Relaxed structures: CaCuTeF

In CaCuTeF, a fraction x of the Cu atoms was replaced by Ag. Every composition used one cell of 16 atoms with 4 of these sites, and the atoms and the lattice relaxed.

CaCuTeF (P4/nmm), relaxed in r2SCAN (VASP):
{"group": "P4/nmm", "origin": 2, "cell": {"a": 4.07, "c": 9.12}, "sites": [["Ca", "2c", 0.25, 0.25, 0.6367], ["Cu", "2a", 0.25, 0.75, 0], ["F", "2b", 0.25, 0.75, 0.5], ["Te", "2c", 0.25, 0.25, 0.1855]]}

CaCuTeF (P4/nmm), relaxed in PBEsol (VASP):
{"group": "P4/nmm", "origin": 2, "cell": {"a": 4.034, "c": 8.996}, "sites": [["Ca", "2c", 0.25, 0.25, 0.6382], ["Cu", "2a", 0.25, 0.75, 0], ["F", "2b", 0.25, 0.75, 0.5], ["Te", "2c", 0.25, 0.25, 0.1864]]}

Ca4Cu3AgTe4F4 (I-42m), relaxed in PBEsol (VASP):
{"group": "I-42m", "cell": {"a": 5.742, "c": 18.221}, "sites": [["Ag", "2a", 0, 0, 0], ["Ca", "8i", 0.247, 0.247, 0.8177], ["Cu", "2b", 0, 0, 0.5], ["Cu", "4c", 0, 0.5, 0], ["F", "4d", 0, 0.5, 0.25], ["F", "4e", 0, 0, 0.249], ["Te", "8i", 0.2393, 0.2393, 0.5961]]}

Ca2CuAgTe2F2 (P-4m2), relaxed in r2SCAN (VASP):
{"group": "P-4m2", "cell": {"a": 4.11, "c": 9.437}, "sites": [["Ag", "1a", 0, 0, 0], ["Ca", "2g", 0, 0.5, 0.3694], ["Cu", "1b", 0.5, 0.5, 0], ["F", "1c", 0.5, 0.5, 0.5], ["F", "1d", 0, 0, 0.5], ["Te", "2g", 0, 0.5, 0.8008]]}

Ca2CuAgTe2F2 (P-4m2), relaxed in PBEsol (VASP):
{"group": "P-4m2", "cell": {"a": 4.072, "c": 9.285}, "sites": [["Ag", "1a", 0, 0, 0], ["Ca", "2g", 0, 0.5, 0.3674], ["Cu", "1b", 0.5, 0.5, 0], ["F", "1c", 0.5, 0.5, 0.5], ["F", "1d", 0, 0, 0.5], ["Te", "2g", 0, 0.5, 0.8008]]}

Ca4CuAg3Te4F4 (I-42m), relaxed in PBEsol (VASP):
{"group": "I-42m", "cell": {"a": 5.797, "c": 18.729}, "sites": [["Ag", "2a", 0, 0, 0], ["Ag", "4c", 0, 0.5, 0], ["Ca", "8i", 0.247, 0.247, 0.1848], ["Cu", "2b", 0, 0, 0.5], ["F", "4d", 0, 0.5, 0.25], ["F", "4e", 0, 0, 0.249], ["Te", "8i", 0.2396, 0.2396, 0.3983]]}

CaAgTeF (P4/nmm), relaxed in r2SCAN (VASP):
{"group": "P4/nmm", "origin": 2, "cell": {"a": 4.152, "c": 9.678}, "sites": [["Ag", "2a", 0.25, 0.75, 0], ["Ca", "2c", 0.25, 0.25, 0.6257], ["F", "2b", 0.25, 0.75, 0.5], ["Te", "2c", 0.25, 0.25, 0.2095]]}
